Relaxed structures: PtCuAl4

Films of PtCuAl4 with (11-20) faces were cut to different thicknesses. Each has the bulk's composition, and bare surfaces. Indices refer to the conventional cell of the ordered crystal (R-3m). On the cubic axes of the simpler crystal in which Cu and Pt aren't told apart, (11-20) is of the type {110}. The in-plane lattice was held at the bulk's, and all atoms relaxed.

The (11-20) surface of PtCuAl4 (R-3m), 4.1 Å film, relaxed in PBEsol (GPAW):
12
Lattice="7.1536 0.0073 0 -2.3743 6.7209 0 0 0 15.0555" pbc="T T F"
Cu 3.577 0.004 6.486
Al 3.545 2.52 6.54
Al 1.234 4.208 6.54
Al 5.856 0.879 6.6
Pt -1.187 3.36 6.565
Al -1.077 5.849 6.6
Pt 0 0 8.49
Al 2.421 0.847 8.515
Al 0.11 2.489 8.455
Al 4.669 4.239 8.455
Al 2.358 5.881 8.515
Cu 2.39 3.364 8.57

The (11-20) surface of PtCuAl4 (R-3m), 6.2 Å film, relaxed in PBEsol (GPAW):
18
Lattice="7.1536 0.0073 0 -2.3743 6.7209 0 0 0 17.111" pbc="T T F"
Cu 3.577 0.004 6.535
Al 3.543 2.54 6.514
Pt -1.187 3.36 6.546
Al 1.236 4.188 6.514
Al 5.86 0.881 6.602
Al -1.08 5.847 6.602
Pt 0 0 8.556
Al 2.424 0.89 8.556
Al 0.05 2.553 8.556
Cu 2.39 3.364 8.556
Al 4.73 4.175 8.556
Al 2.355 5.839 8.556
Al 5.86 0.881 10.509
Al -1.08 5.847 10.509
Cu 3.577 0.004 10.576
Al 3.543 2.54 10.597
Pt -1.187 3.36 10.565
Al 1.236 4.188 10.597

The (11-20) surface of PtCuAl4 (R-3m), 8.2 Å film, relaxed in PBEsol (GPAW):
24
Lattice="7.1536 0.0073 0 -2.3743 6.7209 0 0 0 19.1666" pbc="T T F"
Cu 3.577 0.004 6.529
Al 3.55 2.536 6.53
Al 1.229 4.192 6.53
Al 5.827 0.899 6.597
Pt -1.187 3.36 6.565
Al -1.047 5.829 6.597
Pt 0 0 8.501
Al 2.409 0.883 8.547
Al 2.37 5.845 8.547
Al 0.036 2.554 8.581
Cu 2.39 3.364 8.592
Al 4.744 4.174 8.581
Cu 3.577 0.004 10.575
Al 5.931 0.814 10.586
Al 3.557 2.485 10.62
Al 1.222 4.244 10.62
Al -1.151 5.914 10.586
Pt -1.187 3.36 10.666
Pt 0 0 12.601
Al 2.416 0.831 12.636
Al 0.14 2.469 12.57
Cu 2.39 3.364 12.637
Al 4.639 4.26 12.57
Al 2.363 5.897 12.636
